Relaxed structures from a DFT study of vanadium (V, which isn't a vacancy) on Hf's site in HfO2 (P21/c)

They can include metastable forms and reference structures, such as a clean host or a free molecule. Learned potentials proposed many of the starting structures, and made any amorphous part.

A periodic cell (Hf23O48V, charge +1), relaxed in r2SCAN:
72
Lattice="5.9776 -5.1817 -5.2301 5.9776 5.1817 -5.2301 3.3847 0 10.4407" pbc="T T T"
O 8.498 0.9 -7.049
Hf 10.2 -0.251 -6.762
Hf 7.275 -2.786 -6.363
Hf 7.324 2.369 -6.317
O 9.001 -1.74 -5.983
O 10.831 1.282 -5.381
O 6.221 -1.24 -5.122
O 11.326 -1.248 -5.09
O 6.26 4.094 -4.963
O 7.98 -3.58 -4.377
O 8.05 1.728 -4.411
Hf 9.768 2.786 -4.176
Hf 9.815 -2.357 -4.125
Hf 4.682 2.842 -4.094
Hf 6.871 0.209 -3.706
Hf 12.009 0.221 -3.708
O 8.574 -0.918 -3.416
O 5.407 -3.935 -2.824
O 10.423 1.324 -2.759
O 5.309 1.297 -2.737
O 5.772 -1.372 -2.512
O 10.918 -1.345 -2.503
O 5.743 3.79 -2.443
O 7.576 -4.356 -1.908
O 2.5 0.886 -1.795
O 7.619 0.854 -1.816
O 12.739 0.895 -1.833
Hf 4.214 -0.213 -1.538
Hf 9.336 -0.224 -1.538
Hf 14.458 -0.184 -1.516
Hf 6.434 -2.813 -1.126
Hf 6.449 2.359 -1.096
O 3.04 -1.708 -0.787
O 8.16 -1.748 -0.838
O 8.157 3.466 -0.823
O 4.857 1.261 -0.115
O 9.982 1.258 -0.137
O 5.364 -1.26 0.103
O 10.462 -1.255 0.103
O 7.203 -3.5 0.736
O 7.175 1.724 0.808
O 12.304 1.707 0.773
Hf 8.889 -2.372 1.06
Hf 8.893 2.813 1.089
Hf 6.001 0.219 1.511
Hf 11.117 0.223 1.508
V 1.027 0.286 1.511
O 7.702 -0.888 1.802
O 12.801 -0.895 1.83
O 2.455 -0.805 1.754
O 7.732 4.312 1.818
O 9.556 -3.835 2.466
O 4.407 1.324 2.485
O 9.552 1.335 2.479
O 4.82 -1.332 2.699
O 10.025 -1.327 2.713
O 10.032 3.853 2.769
O 6.736 0.874 3.405
Hf 3.349 -0.201 3.715
Hf 8.458 -0.2 3.69
Hf 5.564 -2.804 4.133
Hf 5.608 2.384 4.157
O 7.278 -1.704 4.411
O 7.345 3.477 4.446
O 9.131 -3.867 5.067
O 4.015 1.253 5.089
O 9.134 1.297 5.096
O 4.487 -1.252 5.347
O 6.331 1.732 6.035
Hf 8.047 -2.395 6.281
Hf 5.163 0.219 6.749
O 6.853 -0.889 7.031

A periodic cell (Hf23O48V, charge -1, atomic moments summing to 1.9 μB), relaxed in r2SCAN:
72
Lattice="5.9776 -5.1817 -5.2301 5.9776 5.1817 -5.2301 3.3847 0 10.4407" pbc="T T T"
O 8.468 0.864 -7.026
Hf 10.215 -0.211 -6.769
Hf 7.314 -2.841 -6.283
Hf 7.295 2.391 -6.308
O 9.022 -1.73 -6.039
O 10.848 1.255 -5.344
O 6.221 -1.252 -5.106
O 11.335 -1.256 -5.115
O 6.228 3.932 -5.125
O 8.037 -3.468 -4.421
O 8.039 1.728 -4.419
Hf 9.725 -2.392 -4.153
Hf 9.743 2.835 -4.144
Hf 6.869 0.22 -3.707
Hf 11.978 0.214 -3.703
O 8.591 -0.856 -3.424
O 5.279 -3.859 -2.714
O 5.305 1.336 -2.74
O 10.411 1.346 -2.736
O 5.798 -1.341 -2.502
O 10.897 -1.331 -2.494
O 5.782 3.837 -2.498
O 7.608 -4.296 -1.862
O 2.513 0.86 -1.82
O 7.612 0.873 -1.81
O 12.729 0.876 -1.818
Hf 4.224 -0.222 -1.537
Hf 9.328 -0.216 -1.531
Hf 14.467 -0.209 -1.521
Hf 6.433 -2.827 -1.111
Hf 6.431 2.385 -1.098
O 3.057 -1.735 -0.821
O 8.158 -1.725 -0.816
O 8.154 3.469 -0.814
O 4.875 1.254 -0.13
O 9.978 1.256 -0.126
O 5.357 -1.251 0.111
O 10.465 -1.255 0.115
O 7.192 -3.48 0.782
O 7.185 1.724 0.799
O 12.286 1.725 0.798
Hf 8.901 -2.38 1.078
Hf 8.899 2.82 1.076
Hf 6.009 0.222 1.513
Hf 11.117 0.218 1.528
V 0.898 0.225 1.576
O 2.59 -0.85 1.786
O 7.72 -0.877 1.797
O 12.825 -0.871 1.795
O 7.721 4.308 1.807
O 9.559 -3.857 2.481
O 4.448 1.338 2.485
O 9.542 1.341 2.486
O 4.915 -1.329 2.72
O 10.029 -1.343 2.727
O 10.044 3.849 2.709
O 6.754 0.871 3.408
Hf 3.326 -0.205 3.655
Hf 8.471 -0.226 3.695
Hf 5.572 -2.804 4.136
Hf 5.585 2.376 4.135
O 7.293 -1.726 4.407
O 7.291 3.476 4.414
O 9.099 -3.917 5.104
O 4.006 1.259 5.091
O 9.117 1.256 5.095
O 4.492 -1.253 5.331
O 6.329 1.728 6.017
Hf 8.065 -2.414 6.306
Hf 8.068 2.851 6.303
Hf 5.164 0.218 6.73
O 6.874 -0.878 7.011

A periodic cell (Hf23O48V, charge -3), relaxed in r2SCAN:
72
Lattice="5.9776 -5.1817 -5.2301 5.9776 5.1817 -5.2301 3.3847 0 10.4407" pbc="T T T"
O 8.425 0.806 -6.998
Hf 10.237 -0.222 -6.78
Hf 7.328 -2.891 -6.256
Hf 7.287 2.379 -6.321
O 9.031 -1.743 -6.041
O 10.853 1.235 -5.302
O 6.27 3.855 -5.211
O 6.235 -1.254 -5.114
O 11.359 -1.266 -5.113
O 8.043 -3.435 -4.423
O 8.03 1.727 -4.416
Hf 9.705 -2.398 -4.176
Hf 9.735 2.84 -4.144
V 6.725 -4.922 -3.692
Hf 6.865 0.213 -3.72
Hf 11.973 0.212 -3.698
O 8.606 -0.838 -3.428
O 5.316 1.322 -2.751
O 10.406 1.345 -2.723
O 5.108 -3.825 -2.621
O 5.826 -1.329 -2.501
O 10.902 -1.327 -2.485
O 5.798 3.807 -2.507
O 7.563 -4.312 -1.838
O 2.54 0.844 -1.847
O 7.615 0.866 -1.81
O 12.731 0.881 -1.829
Hf 4.233 -0.244 -1.554
Hf 9.323 -0.223 -1.531
Hf 14.497 -0.214 -1.521
Hf 6.42 -2.853 -1.121
Hf 6.417 2.379 -1.116
O 3.077 -1.77 -0.846
O 8.158 -1.732 -0.817
O 8.147 3.462 -0.819
O 4.882 1.242 -0.144
O 9.969 1.252 -0.129
O 5.364 -1.259 0.106
O 10.462 -1.258 0.119
O 7.198 -3.487 0.794
O 7.189 1.71 0.789
O 12.271 1.713 0.799
Hf 8.908 -2.396 1.075
Hf 8.902 2.821 1.06
Hf 6.004 0.217 1.507
Hf 11.121 0.204 1.55
O 2.616 -0.858 1.765
O 7.717 -0.888 1.789
O 12.789 -0.894 1.82
O 7.721 4.293 1.81
O 9.582 -3.89 2.45
O 4.452 1.338 2.475
O 9.524 1.337 2.479
O 10.006 -1.372 2.726
O 4.937 -1.333 2.715
O 10.07 3.836 2.667
O 6.765 0.881 3.39
Hf 3.278 -0.204 3.597
Hf 8.477 -0.25 3.699
Hf 5.576 -2.808 4.14
Hf 5.59 2.37 4.136
O 7.267 -1.701 4.412
O 7.274 3.502 4.417
O 8.999 -3.842 5.023
O 9.11 1.228 5.087
O 4.008 1.261 5.071
O 4.486 -1.255 5.311
O 6.341 1.73 5.999
Hf 8.101 -2.456 6.311
Hf 8.112 2.899 6.285
Hf 5.19 0.209 6.702
O 6.898 -0.879 6.995

A periodic cell (Hf23O48V, charge -3, atomic moments summing to 3.5 μB), relaxed in r2SCAN:
72
Lattice="5.9776 -5.1817 -5.2301 5.9776 5.1817 -5.2301 3.3847 0 10.4407" pbc="T T T"
O 8.444 0.847 -7.011
Hf 10.216 -0.204 -6.785
Hf 7.296 -2.855 -6.282
Hf 7.278 2.406 -6.305
O 9.024 -1.727 -6.054
O 10.849 1.237 -5.338
O 6.195 3.924 -5.172
O 11.332 -1.262 -5.115
O 6.226 -1.231 -5.107
O 8.015 -3.43 -4.424
O 8.032 1.743 -4.411
Hf 9.702 -2.397 -4.166
Hf 9.777 2.821 -4.142
Hf 6.865 0.226 -3.708
Hf 11.976 0.212 -3.707
O 8.598 -0.839 -3.432
O 5.223 -3.827 -2.688
O 5.3 1.322 -2.744
O 10.396 1.338 -2.736
O 5.818 -1.337 -2.508
O 10.897 -1.33 -2.503
O 5.761 3.792 -2.474
O 2.51 0.848 -1.821
O 12.694 0.844 -1.813
O 7.602 0.855 -1.796
O 7.64 -4.313 -1.705
Hf 4.224 -0.236 -1.548
Hf 9.339 -0.218 -1.526
Hf 14.464 -0.192 -1.531
Hf 6.443 -2.837 -1.108
Hf 6.429 2.371 -1.085
O 3.064 -1.749 -0.832
O 8.17 -1.731 -0.822
O 8.165 3.429 -0.823
O 4.863 1.242 -0.135
O 9.961 1.255 -0.117
O 5.37 -1.256 0.092
O 10.477 -1.248 0.11
O 7.155 -3.421 0.839
O 7.169 1.739 0.818
O 12.27 1.742 0.809
Hf 8.909 -2.378 1.078
Hf 8.902 2.819 1.076
Hf 6.003 0.215 1.524
Hf 11.098 0.227 1.534
V 0.959 0.142 1.716
O 2.71 -0.885 1.809
O 12.831 -0.852 1.778
O 7.752 -0.837 1.778
O 7.734 4.337 1.78
O 9.577 -3.873 2.438
O 4.438 1.345 2.479
O 9.519 1.349 2.504
O 10.042 -1.355 2.724
O 5.006 -1.344 2.711
O 10.054 3.85 2.694
O 6.742 0.866 3.417
Hf 3.354 -0.23 3.668
Hf 8.469 -0.229 3.69
Hf 5.575 -2.808 4.139
Hf 5.575 2.378 4.125
O 7.267 -1.696 4.406
O 7.283 3.47 4.39
O 8.982 -3.799 4.947
O 4.024 1.262 5.092
O 9.108 1.259 5.103
O 4.496 -1.251 5.322
O 6.333 1.745 6.021
Hf 8.076 -2.433 6.288
Hf 8.071 2.863 6.285
Hf 5.169 0.218 6.71
O 6.89 -0.872 7.002

A periodic cell (Hf23O48V, charge -2, atomic moments summing to 2.7 μB), relaxed in r2SCAN:
72
Lattice="5.9776 -5.1817 -5.2301 5.9776 5.1817 -5.2301 3.3847 0 10.4407" pbc="T T T"
O 8.448 0.849 -7.014
Hf 10.219 -0.206 -6.775
Hf 7.303 -2.854 -6.279
Hf 7.287 2.408 -6.305
O 9.022 -1.726 -6.047
O 10.854 1.238 -5.331
O 6.192 3.918 -5.182
O 11.334 -1.263 -5.11
O 6.224 -1.233 -5.11
O 8.016 -3.434 -4.427
O 8.032 1.742 -4.415
Hf 9.697 -2.4 -4.165
Hf 9.77 2.819 -4.141
Hf 6.865 0.226 -3.711
Hf 11.971 0.21 -3.706
O 8.595 -0.842 -3.428
O 5.22 -3.827 -2.683
O 5.3 1.322 -2.747
O 10.4 1.339 -2.728
O 5.817 -1.335 -2.507
O 10.889 -1.329 -2.492
O 5.759 3.797 -2.476
O 2.512 0.851 -1.825
O 7.605 0.866 -1.805
O 12.706 0.864 -1.824
O 7.648 -4.29 -1.723
Hf 4.224 -0.236 -1.546
Hf 9.326 -0.216 -1.53
Hf 14.469 -0.193 -1.53
Hf 6.435 -2.834 -1.111
Hf 6.418 2.374 -1.094
O 3.066 -1.747 -0.828
O 8.16 -1.717 -0.81
O 8.154 3.446 -0.816
O 4.869 1.243 -0.133
O 9.973 1.257 -0.122
O 5.371 -1.258 0.1
O 10.467 -1.249 0.118
O 7.167 -3.443 0.827
O 7.18 1.722 0.804
O 12.278 1.727 0.803
Hf 8.902 -2.382 1.076
Hf 8.896 2.818 1.072
Hf 6.003 0.214 1.516
Hf 11.116 0.221 1.536
V 0.959 0.144 1.709
O 2.706 -0.886 1.81
O 7.736 -0.861 1.793
O 12.822 -0.867 1.791
O 7.72 4.312 1.795
O 9.579 -3.873 2.433
O 4.451 1.335 2.48
O 9.539 1.346 2.486
O 4.992 -1.341 2.724
O 10.021 -1.349 2.726
O 10.052 3.848 2.685
O 6.763 0.887 3.4
Hf 3.338 -0.222 3.663
Hf 8.469 -0.226 3.698
Hf 5.583 -2.807 4.137
Hf 5.583 2.379 4.129
O 7.262 -1.683 4.418
O 7.264 3.498 4.41
O 8.985 -3.799 4.944
O 4.03 1.266 5.087
O 9.113 1.258 5.091
O 4.484 -1.253 5.322
O 6.345 1.728 6.008
Hf 8.086 -2.434 6.297
Hf 8.076 2.864 6.287
Hf 5.177 0.217 6.715
O 6.883 -0.885 7.009

A periodic cell (Hf23O48V, atomic moments summing to 0.9 μB), relaxed in r2SCAN:
72
Lattice="5.9776 -5.1817 -5.2301 5.9776 5.1817 -5.2301 3.3847 0 10.4407" pbc="T T T"
O 8.486 0.885 -7.041
Hf 10.207 -0.228 -6.768
Hf 7.288 -2.814 -6.327
Hf 7.301 2.388 -6.308
O 9.011 -1.74 -6.008
O 10.84 1.267 -5.364
O 6.22 -1.254 -5.112
O 11.325 -1.257 -5.101
O 6.259 3.975 -5.071
O 7.985 -3.517 -4.389
O 8.049 1.709 -4.424
Hf 9.739 2.817 -4.156
Hf 9.773 -2.372 -4.132
Hf 6.866 0.215 -3.705
Hf 11.994 0.219 -3.704
O 8.574 -0.896 -3.417
O 5.36 -3.894 -2.769
O 5.307 1.33 -2.735
O 10.415 1.335 -2.749
O 5.781 -1.352 -2.503
O 10.901 -1.339 -2.503
O 5.779 3.835 -2.478
O 7.602 -4.312 -1.893
O 2.503 0.872 -1.803
O 7.615 0.868 -1.815
O 12.735 0.881 -1.824
Hf 4.217 -0.215 -1.535
Hf 9.33 -0.219 -1.533
Hf 14.469 -0.206 -1.515
Hf 6.429 -2.814 -1.112
Hf 6.437 2.379 -1.099
O 3.049 -1.721 -0.806
O 8.156 -1.732 -0.823
O 8.153 3.472 -0.816
O 4.858 1.258 -0.12
O 9.981 1.258 -0.131
O 5.356 -1.255 0.11
O 10.464 -1.254 0.109
O 7.199 -3.492 0.758
O 7.179 1.724 0.799
O 12.295 1.716 0.785
Hf 8.897 -2.376 1.069
Hf 8.898 2.818 1.081
Hf 6.007 0.222 1.51
Hf 11.119 0.222 1.522
V 0.986 0.29 1.554
O 7.712 -0.884 1.799
O 12.817 -0.883 1.811
O 2.508 -0.846 1.78
O 7.725 4.307 1.813
O 9.556 -3.844 2.477
O 4.431 1.332 2.485
O 9.546 1.338 2.485
O 4.865 -1.331 2.708
O 10.028 -1.335 2.722
O 10.039 3.85 2.726
O 6.745 0.869 3.406
Hf 3.339 -0.207 3.681
Hf 8.464 -0.214 3.692
Hf 5.569 -2.807 4.132
Hf 5.595 2.377 4.148
O 7.291 -1.722 4.408
O 7.314 3.474 4.426
O 9.126 -3.911 5.098
O 4.007 1.255 5.089
O 9.122 1.268 5.097
O 4.492 -1.253 5.335
O 6.331 1.731 6.025
Hf 8.052 -2.404 6.295
Hf 8.078 2.855 6.319
Hf 5.164 0.221 6.736
O 6.866 -0.879 7.019

A periodic cell (Hf47O96V, charge +1), relaxed in r2SCAN:
144
Lattice="-4.249 10.3634 -5.2171 -4.249 -10.3634 -5.2171 -6.8419 0 10.4537" pbc="T T T"
V -7.473 0.282 -8.913
O -9.051 1.252 -8.032
O -8.714 -1.38 -7.657
O -6.896 0.826 -7.104
O -6.862 -4.314 -7.012
Hf -10.241 -0.242 -6.741
Hf -8.042 -2.815 -6.283
Hf -8.04 2.371 -6.314
O -6.318 -1.718 -6.021
O -6.315 3.438 -6.03
O -4.479 -9.056 -5.358
O -9.597 1.262 -5.365
O -4.495 -3.927 -5.328
O -4.503 1.248 -5.336
O -4.475 6.476 -5.319
O -9.122 -1.258 -5.07
O -7.288 -3.461 -4.39
O -7.271 1.682 -4.45
O -7.273 6.912 -4.385
Hf -5.563 -7.577 -4.141
Hf -10.688 -2.372 -4.111
Hf -5.574 -2.382 -4.113
Hf -5.582 2.804 -4.122
Hf -5.545 8.025 -4.077
Hf -8.461 -4.971 -3.677
Hf -3.36 -4.969 -3.685
Hf -8.462 0.21 -3.686
Hf -3.35 0.21 -3.676
Hf -8.464 5.407 -3.678
Hf -3.363 5.397 -3.679
O -6.745 -6.058 -3.404
O -11.875 -0.875 -3.382
O -6.744 -0.875 -3.397
O -6.761 4.295 -3.401
O -4.911 -3.855 -2.711
O -10.037 -3.848 -2.7
O -10.032 1.33 -2.726
O -4.92 1.331 -2.718
O -4.926 6.495 -2.709
O -4.456 -6.549 -2.487
O -9.554 -1.334 -2.47
O -4.427 -1.34 -2.47
O -9.562 3.845 -2.47
O -4.439 3.844 -2.483
O -7.724 -4.312 -1.785
O -2.605 -4.316 -1.79
O -12.843 0.886 -1.777
O -7.717 0.876 -1.799
O -2.609 0.873 -1.794
O -7.729 6.05 -1.786
Hf -6.01 -5.399 -1.513
Hf -11.122 -0.209 -1.512
Hf -6.001 -0.22 -1.508
Hf -6.01 4.965 -1.509
Hf -8.894 -2.804 -1.069
Hf -3.76 -2.802 -1.051
Hf -8.894 2.369 -1.079
Hf -3.79 2.376 -1.073
Hf -8.903 7.554 -1.066
O -7.191 -6.892 -0.781
O -12.297 -1.708 -0.767
O -7.184 -1.717 -0.784
O -2.009 -1.72 -0.769
O -7.19 3.461 -0.785
O -2.063 3.459 -0.799
O -7.189 8.65 -0.78
O -10.491 -3.902 -0.086
O -5.339 -3.922 -0.101
O -10.483 1.265 -0.099
O -5.356 1.259 -0.102
O -10.473 6.432 -0.096
O -5.359 6.434 -0.095
O -9.994 -6.424 0.129
O -4.862 -6.442 0.125
O -4.866 -1.257 0.136
O -9.99 -1.25 0.139
O -9.994 3.924 0.148
O -4.873 3.922 0.13
O -8.157 -8.65 0.816
O -8.157 -3.466 0.821
O -8.168 1.72 0.821
O -3.034 1.712 0.81
O -8.161 6.907 0.826
O -13.277 -3.437 0.851
O -13.336 1.591 0.879
Hf -6.439 -7.556 1.092
Hf -11.551 -2.397 1.084
Hf -6.438 -2.375 1.104
Hf -11.509 2.829 1.123
Hf -6.443 2.809 1.102
Hf -9.329 -4.963 1.542
Hf -9.335 0.218 1.536
Hf -4.222 0.222 1.543
Hf -9.33 5.415 1.545
O -7.63 -6.072 1.842
O -7.636 -0.882 1.83
O -2.522 -0.88 1.829
O -12.885 -0.805 1.788
O -12.748 4.267 1.846
O -7.621 4.317 1.827
O -5.798 -3.853 2.512
O -10.898 -3.849 2.512
O -10.937 1.328 2.505
O -5.796 1.331 2.509
O -10.906 6.513 2.518
O -10.424 -6.519 2.736
O -10.518 -1.33 2.724
O -10.418 3.844 2.742
O -5.308 3.845 2.74
O -5.318 -1.334 2.752
O -10.426 9.035 2.794
O -8.602 -4.322 3.443
O -8.618 0.859 3.432
O -3.451 0.894 3.409
O -8.595 6.07 3.442
Hf -11.995 -5.396 3.717
Hf -6.886 -5.409 3.719
Hf -11.993 -0.213 3.743
Hf -6.884 -0.22 3.716
Hf -11.985 4.972 3.728
Hf -6.87 4.968 3.707
Hf -9.801 -7.975 4.107
Hf -4.647 2.369 4.143
Hf -9.777 -2.813 4.159
Hf -9.768 2.373 4.157
Hf -9.755 7.563 4.166
O -8.069 -1.72 4.438
O -8.057 3.463 4.424
O -8.073 -6.928 4.486
O -6.224 1.258 5.113
O -10.836 -6.436 5.357
O -10.849 -1.257 5.361
O -5.754 -1.26 5.37
O -10.864 3.935 5.356
O -10.798 9.27 5.498
O -9.026 -3.474 6.045
O -9.035 1.724 6.04
Hf -7.315 -2.374 6.335
Hf -7.314 2.812 6.307
Hf -5.084 0.217 6.76
O -8.481 4.318 7.038
O -8.475 -0.869 7.06
O -6.654 1.341 7.715
Hf -7.731 -0.189 8.962

A periodic cell (Hf47O96V, charge -1, atomic moments summing to 1.9 μB), relaxed in r2SCAN:
144
Lattice="-4.249 10.3634 -5.2171 -4.249 -10.3634 -5.2171 -6.8419 0 10.4537" pbc="T T T"
V -7.601 0.218 -8.862
O -8.694 -1.351 -7.707
O -6.86 0.886 -7.06
O -6.858 -4.316 -7.022
Hf -10.23 -0.212 -6.758
Hf -8.036 -2.804 -6.311
Hf -8.034 2.356 -6.326
O -6.32 -1.721 -6.02
O -6.312 3.46 -6.026
O -4.511 -9.096 -5.327
O -4.492 -3.925 -5.337
O -9.602 1.255 -5.324
O -4.489 1.256 -5.342
O -4.488 6.434 -5.336
O -9.113 -1.257 -5.095
O -7.29 -3.459 -4.407
O -7.285 1.707 -4.424
O -7.284 6.904 -4.409
Hf -5.546 -7.593 -4.126
Hf -10.685 -2.376 -4.132
Hf -5.573 -2.372 -4.133
Hf -5.573 2.8 -4.139
Hf -5.541 8.022 -4.129
Hf -8.454 -4.968 -3.688
Hf -3.354 -4.964 -3.696
Hf -8.469 0.217 -3.689
Hf -3.347 0.21 -3.693
Hf -8.459 5.404 -3.695
Hf -3.352 5.395 -3.696
O -6.741 -6.057 -3.411
O -11.856 -0.871 -3.41
O -6.749 -0.869 -3.409
O -6.747 4.306 -3.413
O -4.941 -9.036 -2.705
O -10.032 -3.85 -2.719
O -4.92 -3.848 -2.724
O -10.033 1.337 -2.717
O -4.921 1.329 -2.727
O -4.917 6.507 -2.728
O -4.429 -6.516 -2.493
O -9.549 -1.338 -2.484
O -4.437 -1.336 -2.488
O -9.549 3.846 -2.484
O -4.436 3.842 -2.491
O -7.722 -4.316 -1.795
O -2.609 -4.312 -1.802
O -12.827 0.863 -1.802
O -7.723 0.871 -1.797
O -2.612 0.864 -1.798
O -7.722 6.044 -1.798
Hf -6.002 -5.403 -1.525
Hf -11.119 -0.221 -1.512
Hf -6.007 -0.218 -1.52
Hf -6 4.963 -1.523
Hf -8.904 -2.813 -1.073
Hf -3.776 -2.807 -1.075
Hf -8.901 2.377 -1.073
Hf -3.777 2.37 -1.082
Hf -8.892 7.553 -1.076
O -7.18 -6.904 -0.8
O -12.283 -1.735 -0.802
O -7.183 -1.724 -0.8
O -2.071 -1.713 -0.804
O -7.179 3.46 -0.798
O -2.065 3.455 -0.807
O -7.177 8.636 -0.803
O -10.465 -3.933 -0.107
O -5.351 -3.925 -0.113
O -10.459 1.25 -0.109
O -5.356 1.256 -0.115
O -10.467 6.436 -0.107
O -5.351 6.435 -0.117
O -9.983 -6.44 0.132
O -4.868 -6.435 0.118
O -9.98 -1.257 0.129
O -4.874 -1.256 0.121
O -9.985 3.923 0.127
O -4.868 3.926 0.122
O -8.153 -8.639 0.812
O -13.271 -3.469 0.82
O -8.156 -3.463 0.816
O -13.273 1.712 0.819
O -8.152 1.72 0.815
O -3.05 1.724 0.812
O -8.155 6.899 0.815
Hf -6.433 -7.552 1.089
Hf -11.575 -2.353 1.104
Hf -6.439 -2.377 1.091
Hf -11.589 2.784 1.097
Hf -6.436 2.809 1.091
Hf -9.338 -4.966 1.541
Hf -9.331 0.215 1.534
Hf -4.216 0.218 1.531
Hf -9.34 5.394 1.539
O -7.612 -6.049 1.813
O -12.741 -0.862 1.808
O -7.611 -0.871 1.812
O -2.512 -0.872 1.804
O -12.724 4.326 1.819
O -7.615 4.311 1.812
O -10.902 -3.844 2.509
O -5.782 -3.847 2.497
O -10.886 1.334 2.505
O -5.79 1.335 2.5
O -10.903 6.522 2.506
O -10.418 -6.521 2.744
O -10.418 -1.331 2.736
O -5.304 -1.339 2.733
O -10.418 3.846 2.747
O -5.302 3.845 2.734
O -10.409 9.03 2.73
O -8.59 -4.312 3.431
O -8.583 0.867 3.427
O -3.48 0.865 3.422
O -8.594 6.047 3.429
Hf -11.981 -5.409 3.714
Hf -6.871 -5.404 3.706
Hf -12.015 -0.211 3.675
Hf -6.868 -0.219 3.703
Hf -11.981 4.964 3.712
Hf -6.874 4.966 3.705
Hf -9.77 -2.803 4.146
Hf -9.764 2.371 4.147
Hf -4.647 2.37 4.14
Hf -9.761 -8.022 4.185
Hf -9.772 7.572 4.156
O -8.047 -6.906 4.423
O -8.046 -1.722 4.422
O -8.042 3.456 4.426
O -6.217 1.253 5.112
O -5.732 -1.257 5.342
O -10.846 9.109 5.338
O -10.847 -6.432 5.356
O -10.847 -1.261 5.352
O -10.846 3.921 5.353
O -9.024 -3.455 6.038
O -9.019 1.719 6.041
Hf -7.303 -2.37 6.316
Hf -7.298 2.804 6.323
Hf -5.077 0.217 6.752
O -8.473 -0.872 7.039
O -8.475 4.306 7.037
O -6.647 1.326 7.727
Hf -7.714 -0.213 8.955

A periodic cell (Hf47O96V, charge -2, atomic moments summing to 2.7 μB), relaxed in r2SCAN:
144
Lattice="-4.249 10.3634 -5.2171 -4.249 -10.3634 -5.2171 -6.8419 0 10.4537" pbc="T T T"
V -7.538 0.136 -8.735
O -8.72 -1.395 -7.686
O -6.852 -4.31 -7.032
O -6.826 0.892 -6.927
Hf -10.221 -0.204 -6.766
Hf -8.038 -2.817 -6.313
Hf -8.035 2.351 -6.326
O -6.319 -1.736 -6.019
O -6.317 3.474 -6.02
O -4.62 -8.988 -5.476
O -4.489 -3.92 -5.339
O -9.603 1.251 -5.309
O -4.474 1.26 -5.333
O -4.488 6.431 -5.341
O -9.112 -1.257 -5.091
O -7.29 -3.466 -4.403
O -7.306 1.742 -4.386
O -7.282 6.91 -4.414
Hf -5.527 -7.614 -4.137
Hf -10.681 -2.376 -4.137
Hf -5.573 -2.373 -4.139
Hf -5.575 2.804 -4.143
Hf -5.535 8.034 -4.146
Hf -8.445 -4.981 -3.692
Hf -3.353 -4.963 -3.699
Hf -8.468 0.222 -3.691
Hf -3.351 0.218 -3.7
Hf -8.453 5.409 -3.702
Hf -3.35 5.402 -3.702
O -6.738 -6.069 -3.409
O -11.848 -0.874 -3.411
O -6.751 -0.867 -3.416
O -6.747 4.313 -3.414
O -5.002 -9.004 -2.673
O -10.025 -3.853 -2.727
O -4.921 -3.846 -2.729
O -10.035 1.335 -2.712
O -4.936 1.33 -2.733
O -4.922 6.495 -2.739
O -4.41 -6.507 -2.498
O -9.546 -1.341 -2.486
O -4.444 -1.336 -2.497
O -9.545 3.845 -2.488
O -4.44 3.837 -2.496
O -7.717 -4.323 -1.798
O -2.605 -4.301 -1.807
O -12.825 0.855 -1.806
O -7.731 0.861 -1.789
O -2.631 0.865 -1.817
O -7.72 6.048 -1.801
Hf -5.993 -5.411 -1.536
Hf -11.12 -0.228 -1.509
Hf -6.005 -0.217 -1.526
Hf -5.999 4.964 -1.532
Hf -8.897 -2.819 -1.081
Hf -3.775 -2.804 -1.081
Hf -8.906 2.374 -1.071
Hf -3.776 2.372 -1.085
Hf -8.886 7.557 -1.078
O -7.175 -6.906 -0.802
O -12.273 -1.743 -0.807
O -7.178 -1.731 -0.807
O -2.1 -1.69 -0.807
O -7.182 3.457 -0.806
O -2.103 3.496 -0.802
O -7.176 8.64 -0.802
O -10.447 -3.948 -0.114
O -5.353 -3.925 -0.119
O -10.462 1.244 -0.106
O -5.362 1.256 -0.12
O -10.461 6.436 -0.107
O -5.349 6.433 -0.121
O -9.976 -6.448 0.128
O -4.873 -6.432 0.117
O -9.963 -1.266 0.121
O -4.878 -1.253 0.118
O -9.979 3.921 0.125
O -4.878 3.925 0.117
O -8.147 -8.641 0.807
O -13.266 -3.463 0.817
O -8.152 -3.466 0.815
O -13.289 1.744 0.814
O -8.153 1.718 0.813
O -3.057 1.727 0.807
O -8.152 6.895 0.812
Hf -6.427 -7.556 1.088
Hf -11.544 -2.368 1.107
Hf -6.435 -2.379 1.088
Hf -11.613 2.775 1.088
Hf -6.438 2.807 1.085
Hf -9.33 -4.978 1.541
Hf -9.336 0.21 1.538
Hf -4.212 0.217 1.524
Hf -9.34 5.391 1.539
O -7.604 -6.053 1.81
O -12.628 -0.898 1.833
O -7.6 -0.865 1.801
O -2.51 -0.869 1.801
O -12.717 4.334 1.815
O -7.613 4.308 1.807
O -10.889 -3.854 2.506
O -5.777 -3.849 2.494
O -10.884 1.334 2.508
O -5.787 1.334 2.489
O -10.898 6.525 2.503
O -10.416 -6.529 2.742
O -10.342 -1.344 2.747
O -5.301 -1.341 2.727
O -10.415 3.849 2.748
O -5.302 3.842 2.73
O -10.399 9.032 2.713
O -8.577 -4.314 3.425
O -8.572 0.872 3.423
O -3.491 0.852 3.423
O -8.59 6.045 3.425
Hf -11.981 -5.413 3.715
Hf -6.864 -5.41 3.71
Hf -12.003 -0.226 3.683
Hf -6.863 -0.22 3.696
Hf -11.982 4.964 3.71
Hf -6.875 4.965 3.699
Hf -9.758 -2.808 4.145
Hf -9.764 2.37 4.143
Hf -4.64 2.368 4.133
Hf -9.769 -8.04 4.19
Hf -9.775 7.584 4.156
O -8.041 -6.902 4.415
O -8.031 -1.724 4.421
O -8.037 3.455 4.422
O -6.206 1.254 5.093
O -10.845 -6.418 5.348
O -10.847 -1.259 5.347
O -5.724 -1.258 5.333
O -10.876 9.095 5.284
O -10.838 3.923 5.351
O -9.015 -3.454 6.037
O -9.007 1.718 6.034
Hf -7.299 -2.364 6.317
Hf -7.291 2.803 6.321
Hf -5.071 0.214 6.741
O -8.477 -0.869 7.032
O -8.475 4.305 7.033
O -6.629 1.314 7.681
Hf -7.715 -0.198 8.945
